Relaxed structures: ZnTiF6

In ZnTiF6, every Ti atom was replaced by Zr or Hf. Each began in the structure of ZnTiF6, and the atoms and the lattice relaxed within its symmetry.

ZnTiF6 (R-3), relaxed in PBEsol+U (Quantum ESPRESSO):
{"group": "R-3", "cell": {"a": 5.278, "c": 13.506}, "sites": [["F", "18f", 0.0135, 0.5935, 0.2468], ["Ti", "3b", 0, 0, 0.5], ["Zn", "3a", 0, 0, 0]]}

ZnTiF6 (R-3), relaxed in r2SCAN+D3(BJ) (our DFT code):
{"group": "R-3", "cell": {"a": 5.041, "c": 13.545}, "sites": [["F", "18f", 0.0135, 0.6283, 0.2467], ["Ti", "3b", 0, 0, 0.5], ["Zn", "3a", 0, 0, 0]]}

ZnTiF6 (R-3), relaxed in optB88-vdW (CP2K):
{"group": "R-3", "cell": {"a": 5.024, "c": 13.735}, "sites": [["F", "18f", 0.0155, 0.6426, 0.2464], ["Ti", "3b", 0, 0, 0.5], ["Zn", "3a", 0, 0, 0]]}

ZnZrF6 (R-3), relaxed in r2SCAN (our DFT code):
{"group": "R-3", "cell": {"a": 5.416, "c": 14.023}, "sites": [["F", "18f", 0.0004, 0.407, 0.7502], ["Zn", "3a", 0, 0, 0], ["Zr", "3b", 0, 0, 0.5]]}

ZnZrF6 (R-3), relaxed in PBEsol+U (Quantum ESPRESSO):
{"group": "R-3", "cell": {"a": 5.673, "c": 13.953}, "sites": [["F", "18f", 0.0015, 0.5282, 0.2496], ["Zn", "3a", 0, 0, 0], ["Zr", "3b", 0, 0, 0.5]]}

ZnZrF6 (R-3), relaxed in r2SCAN+D3(BJ) (our DFT code):
{"group": "R-3", "cell": {"a": 5.216, "c": 14.125}, "sites": [["F", "18f", 0.0011, 0.6228, 0.7504], ["Zn", "3a", 0, 0, 0], ["Zr", "3b", 0, 0, 0.5]]}

ZnZrF6 (R-3), relaxed in optB88-vdW (CP2K) (doubtful: it relaxed to a cell whose proportions differ from the given one's by over 8%):
{"group": "R-3", "cell": {"a": 5.14, "c": 14.401}, "sites": [["F", "18f", 0.0006, 0.6418, 0.7513], ["Zn", "3a", 0, 0, 0], ["Zr", "3b", 0, 0, 0.5]]}

ZnHfF6 (R-3), relaxed in PBEsol (our DFT code):
{"group": "R-3", "cell": {"a": 5.633, "c": 13.913}, "sites": [["F", "18f", 0.0017, 0.5393, 0.2495], ["Hf", "3b", 0, 0, 0.5], ["Zn", "3a", 0, 0, 0]]}

ZnHfF6 (R-3), relaxed in PBEsol+U (Quantum ESPRESSO):
{"group": "R-3", "cell": {"a": 5.635, "c": 13.918}, "sites": [["F", "18f", 0.0025, 0.4646, 0.2494], ["Hf", "3b", 0, 0, 0.5], ["Zn", "3a", 0, 0, 0]]}

ZnHfF6 (R-3), relaxed in r2SCAN+D3(BJ) (our DFT code):
{"group": "R-3", "cell": {"a": 5.205, "c": 14.067}, "sites": [["F", "18f", 0.0001, 0.6219, 0.2493], ["Hf", "3b", 0, 0, 0.5], ["Zn", "3a", 0, 0, 0]]}

ZnHfF6 (R-3), relaxed in optB88-vdW (CP2K):
{"group": "R-3", "cell": {"a": 5.116, "c": 14.224}, "sites": [["F", "18f", 0.0043, 0.3619, 0.2484], ["Hf", "3b", 0, 0, 0.5], ["Zn", "3a", 0, 0, 0]]}

ZnHfF6 (R-3), held on the lattice of ZnTiF6, relaxed in r2SCAN (our DFT code):
{"group": "R-3", "cell": {"a": 5.147, "c": 13.515}, "sites": [["F", "18f", 0.001, 0.3604, 0.2502], ["Hf", "3b", 0, 0, 0.5], ["Zn", "3a", 0, 0, 0]]}

ZnHfF6 (R-3), held on the lattice of ZnTiF6, relaxed in PBEsol (our DFT code):
{"group": "R-3", "cell": {"a": 5.331, "c": 13.446}, "sites": [["F", "18f", 0.0022, 0.3853, 0.2503], ["Hf", "3b", 0, 0, 0.5], ["Zn", "3a", 0, 0, 0]]}

ZnHfF6 (R-3), held on the lattice of ZnTiF6, relaxed in PBEsol+U (Quantum ESPRESSO):
{"group": "R-3", "cell": {"a": 5.277, "c": 13.506}, "sites": [["F", "18f", 0.0026, 0.3794, 0.25], ["Hf", "3b", 0, 0, 0.5], ["Zn", "3a", 0, 0, 0]]}

ZnHfF6 (R-3), held on the lattice of ZnTiF6, relaxed in r2SCAN+D3(BJ) (our DFT code):
{"group": "R-3", "cell": {"a": 5.041, "c": 13.545}, "sites": [["F", "18f", 0.0003, 0.3481, 0.2502], ["Hf", "3b", 0, 0, 0.5], ["Zn", "3a", 0, 0, 0]]}

ZnHfF6 (R-3), held on the lattice of ZnTiF6, relaxed in optB88-vdW (CP2K):
{"group": "R-3", "cell": {"a": 5.024, "c": 13.735}, "sites": [["F", "18f", 0.0046, 0.3447, 0.2492], ["Hf", "3b", 0, 0, 0.5], ["Zn", "3a", 0, 0, 0]]}
